Crystal record: Nb4Ni3 (P6/mmm)

This crystal was derived from Nb4Cu3 (P6/mmm) by replacing Cu by Au, then replacing Au by Ni.

Method
The DFT code relaxed the cell in r2SCAN, with the DFT code's soft PAW datasets, plane waves to 500 eV, Gaussian smearing of 0.1 eV. A copy was also relaxed with the hybrid HSE06, PBEsol and the machine-learned potential PET-OMat-S.

Computing times, on virtual CPUs of a shared AMD EPYC server
Method | k-points | One run
r2SCAN | 9×9×8 | 38 s on 1 CPU
PBEsol | 9×9×8 | 32 s on 1 CPU
r2SCAN+rVV10 | 9×9×8 | 25 s on 1 CPU
HSE06 | 7×7×7 | 65 s on 6 CPUs
PET-OMat-S | n/a | under 1 s on 1 CPU
One run is the wall time to compute the 7-atom cell from scratch, at fixed geometry with those k-points, plus any analysis of its bands, orbitals and charges, which differs between methods.

The properties listed below are for a state with no moment on Ni. HSE06 tends to make a metal's bands too wide and its moments too large, so a GGA is often nearer to measurement. The density of states is a broadened average over interpolated bands, and can be 20% or more from the value at the Fermi level itself.

Properties
Property | r2SCAN | HSE06 | PBEsol | PET-OMat-S
Formation energy (eV/atom) | −0.178 | −0.105 | −0.200 | −0.181
Volume per atom (Å³) | 14.61 | 14.46 | 14.33 | 14.95
Bulk modulus (GPa) | 206 | 210 | 213 | 182
Density of states at E_F (states/eV per atom) | 0.96 | 0.73 | 1.04 | n/a
Shear modulus (GPa) | 110 | 110 | 110 | 88
Debye temperature from elasticity (K) | 476 | 476 | 477 | 428
Highest phonon at Γ (cm⁻¹) | n/a | 338 | 339 | 361

It has no band gap in r2SCAN, and the states at the Fermi level are mainly Nb d and Ni d. It has none in HSE06 either.

Stability
At 0 K, PBEsol finds no imaginary vibration at the zone centre.

Structure
data_Nb4Ni3
_symmetry_space_group_name_H-M 'P6/mmm'
_symmetry_Int_Tables_number 191
_cell_length_a 4.89
_cell_length_b 4.89
_cell_length_c 4.938
_cell_angle_alpha 90
_cell_angle_beta 90
_cell_angle_gamma 120
loop_
_atom_site_label
_atom_site_fract_x
_atom_site_fract_y
_atom_site_fract_z
Ni1 0 0.5 0.5
Nb1 0.3333 0.6667 0
Nb2 0 0 0.2459